Relaxed structures: Co2Pt2Ni3

A uniaxial stress strained Co2Pt2Ni3 along [010]. Positive strain is tensile. Indices refer to the conventional cell of the ordered crystal (C2/m). The atoms and the rest of the lattice relaxed, so that the only stress is the imposed one.

Co2Pt2Ni3 (C2/m), spin-polarized, relaxed in HSE03 (doubtful: it relaxed to a cell whose proportions differ from the given one's by over 8%):
{"group": "C2/m", "cell": {"a": 8.102, "b": 3.917, "c": 5.773, "beta": 97.64}, "sites": [["Co", "4i", 0.1414, 0, 0.4197], ["Ni", "2a", 0, 0, 0], ["Ni", "4i", 0.2197, 0.5, 0.1417], ["Pt", "4i", 0.0719, 0.5, 0.723]]}

Co2Pt2Ni3 (C2/m), spin-polarized, relaxed in HSE06 (doubtful: it relaxed to a cell whose proportions differ from the given one's by over 8%):
{"group": "C2/m", "cell": {"a": 8.109, "b": 3.935, "c": 5.736, "beta": 97.2}, "sites": [["Co", "4i", 0.1404, 0, 0.4186], ["Ni", "2a", 0, 0, 0], ["Ni", "4i", 0.2205, 0.5, 0.1417], ["Pt", "4i", 0.0724, 0.5, 0.7231]]}

Co2Pt2Ni3 (C2/m), +0.8% uniaxial strain along [010], spin-polarized, relaxed in PBEsol:
{"group": "C2/m", "cell": {"a": 8.079, "b": 3.622, "c": 5.756, "beta": 98.64}, "sites": [["Co", "4i", 0.1471, 0, 0.4289], ["Ni", "2a", 0, 0, 0], ["Ni", "4i", 0.2121, 0.5, 0.1457], ["Pt", "4i", 0.0746, 0.5, 0.7207]]}

Co2Pt2Ni3 (C2/m), +0.8% uniaxial strain along [010], spin-polarized, relaxed in r2SCAN:
{"group": "C2/m", "cell": {"a": 8.058, "b": 3.685, "c": 5.821, "beta": 99.4}, "sites": [["Co", "4i", 0.1481, 0, 0.4304], ["Ni", "2a", 0, 0, 0], ["Ni", "4i", 0.2129, 0.5, 0.1454], ["Pt", "4i", 0.0734, 0.5, 0.7234]]}

Co2Pt2Ni3 (C2/m), +0.8% uniaxial strain along [010], spin-polarized, relaxed in HSE03:
{"group": "C2/m", "cell": {"a": 8.198, "b": 3.746, "c": 5.898, "beta": 97.93}, "sites": [["Co", "4i", 0.1409, 0, 0.4199], ["Ni", "2a", 0, 0, 0], ["Ni", "4i", 0.2132, 0.5, 0.1405], ["Pt", "4i", 0.074, 0.5, 0.7207]]}

Co2Pt2Ni3 (C2/m), +0.8% uniaxial strain along [010], spin-polarized, relaxed in HSE06 (doubtful: it relaxed to a cell whose proportions differ from the given one's by over 8%):
{"group": "C2/m", "cell": {"a": 8.102, "b": 3.966, "c": 5.713, "beta": 97.02}, "sites": [["Co", "4i", 0.14, 0, 0.4183], ["Ni", "2a", 0, 0, 0], ["Ni", "4i", 0.2212, 0.5, 0.1424], ["Pt", "4i", 0.0725, 0.5, 0.7235]]}

Co2Pt2Ni3 (C2/m), +1.6% uniaxial strain along [010], spin-polarized, relaxed in PBEsol:
{"group": "C2/m", "cell": {"a": 8.054, "b": 3.651, "c": 5.741, "beta": 98.6}, "sites": [["Co", "4i", 0.1464, 0, 0.4291], ["Ni", "2a", 0, 0, 0], ["Ni", "4i", 0.2127, 0.5, 0.1462], ["Pt", "4i", 0.0747, 0.5, 0.7211]]}

Co2Pt2Ni3 (C2/m), +1.6% uniaxial strain along [010], spin-polarized, relaxed in r2SCAN:
{"group": "C2/m", "cell": {"a": 8.03, "b": 3.715, "c": 5.81, "beta": 99.4}, "sites": [["Co", "4i", 0.1473, 0, 0.4304], ["Ni", "2a", 0, 0, 0], ["Ni", "4i", 0.2136, 0.5, 0.1457], ["Pt", "4i", 0.0735, 0.5, 0.7238]]}

Co2Pt2Ni3 (C2/m), +1.6% uniaxial strain along [010], spin-polarized, relaxed in HSE03:
{"group": "C2/m", "cell": {"a": 8.174, "b": 3.776, "c": 5.877, "beta": 97.94}, "sites": [["Co", "4i", 0.141, 0, 0.4201], ["Ni", "2a", 0, 0, 0], ["Ni", "4i", 0.214, 0.5, 0.1408], ["Pt", "4i", 0.0737, 0.5, 0.7211]]}

Co2Pt2Ni3 (C2/m), +1.6% uniaxial strain along [010], spin-polarized, relaxed in HSE06 (doubtful: it relaxed to a cell whose proportions differ from the given one's by over 8%):
{"group": "C2/m", "cell": {"a": 8.096, "b": 3.997, "c": 5.69, "beta": 96.82}, "sites": [["Co", "4i", 0.1396, 0, 0.4181], ["Ni", "2a", 0, 0, 0], ["Ni", "4i", 0.2221, 0.5, 0.1431], ["Pt", "4i", 0.0725, 0.5, 0.724]]}

Co2Pt2Ni3 (C2/m), +2.4% uniaxial strain along [010], spin-polarized, relaxed in PBEsol:
{"group": "C2/m", "cell": {"a": 8.03, "b": 3.68, "c": 5.725, "beta": 98.56}, "sites": [["Co", "4i", 0.1456, 0, 0.4292], ["Ni", "2a", 0, 0, 0], ["Ni", "4i", 0.2133, 0.5, 0.1467], ["Pt", "4i", 0.0748, 0.5, 0.7214]]}

Co2Pt2Ni3 (C2/m), +2.4% uniaxial strain along [010], spin-polarized, relaxed in r2SCAN:
{"group": "C2/m", "cell": {"a": 8.003, "b": 3.744, "c": 5.799, "beta": 99.42}, "sites": [["Co", "4i", 0.1465, 0, 0.4305], ["Ni", "2a", 0, 0, 0], ["Ni", "4i", 0.2143, 0.5, 0.1461], ["Pt", "4i", 0.0736, 0.5, 0.7242]]}

Co2Pt2Ni3 (C2/m), +2.4% uniaxial strain along [010], spin-polarized, relaxed in HSE03:
{"group": "C2/m", "cell": {"a": 8.148, "b": 3.806, "c": 5.861, "beta": 97.99}, "sites": [["Co", "4i", 0.1412, 0, 0.4203], ["Ni", "2a", 0, 0, 0], ["Ni", "4i", 0.2149, 0.5, 0.1408], ["Pt", "4i", 0.0733, 0.5, 0.7214]]}

Co2Pt2Ni3 (C2/m), +2.4% uniaxial strain along [010], spin-polarized, relaxed in HSE06 (doubtful: it relaxed to a cell whose proportions differ from the given one's by over 8%):
{"group": "C2/m", "cell": {"a": 8.092, "b": 4.029, "c": 5.666, "beta": 96.61}, "sites": [["Co", "4i", 0.1394, 0, 0.4179], ["Ni", "2a", 0, 0, 0], ["Ni", "4i", 0.223, 0.5, 0.1438], ["Pt", "4i", 0.0726, 0.5, 0.7245]]}

Co2Pt2Ni3 (C2/m), +2.4% uniaxial strain along [010], other dimensions held, spin-polarized, relaxed in PBEsol:
{"group": "C2/m", "cell": {"a": 8.106, "b": 3.68, "c": 5.772, "beta": 98.68}, "sites": [["Co", "4i", 0.1464, 0, 0.4293], ["Ni", "2a", 0, 0, 0], ["Ni", "4i", 0.2126, 0.5, 0.1465], ["Pt", "4i", 0.0748, 0.5, 0.7211]]}

Co2Pt2Ni3 (C2/m), +2.4% uniaxial strain along [010], other dimensions held, spin-polarized, relaxed in r2SCAN:
{"group": "C2/m", "cell": {"a": 8.088, "b": 3.744, "c": 5.834, "beta": 99.41}, "sites": [["Co", "4i", 0.1472, 0, 0.4304], ["Ni", "2a", 0, 0, 0], ["Ni", "4i", 0.2137, 0.5, 0.1459], ["Pt", "4i", 0.0735, 0.5, 0.724]]}

Co2Pt2Ni3 (C2/m), +2.4% uniaxial strain along [010], other dimensions held, spin-polarized, relaxed in HSE03:
{"group": "C2/m", "cell": {"a": 8.317, "b": 3.806, "c": 5.881, "beta": 97.37}, "sites": [["Co", "4i", 0.1394, 0, 0.4191], ["Ni", "2a", 0, 0, 0], ["Ni", "4i", 0.2134, 0.5, 0.1417], ["Pt", "4i", 0.0749, 0.5, 0.7208]]}

Co2Pt2Ni3 (C2/m), +2.4% uniaxial strain along [010], other dimensions held, spin-polarized, relaxed in HSE06 (doubtful: it relaxed to a cell whose proportions differ from the given one's by over 8%):
{"group": "C2/m", "cell": {"a": 8.105, "b": 4.029, "c": 5.742, "beta": 97.3}, "sites": [["Co", "4i", 0.1397, 0, 0.4184], ["Ni", "2a", 0, 0, 0], ["Ni", "4i", 0.2222, 0.5, 0.1428], ["Pt", "4i", 0.0725, 0.5, 0.7239]]}
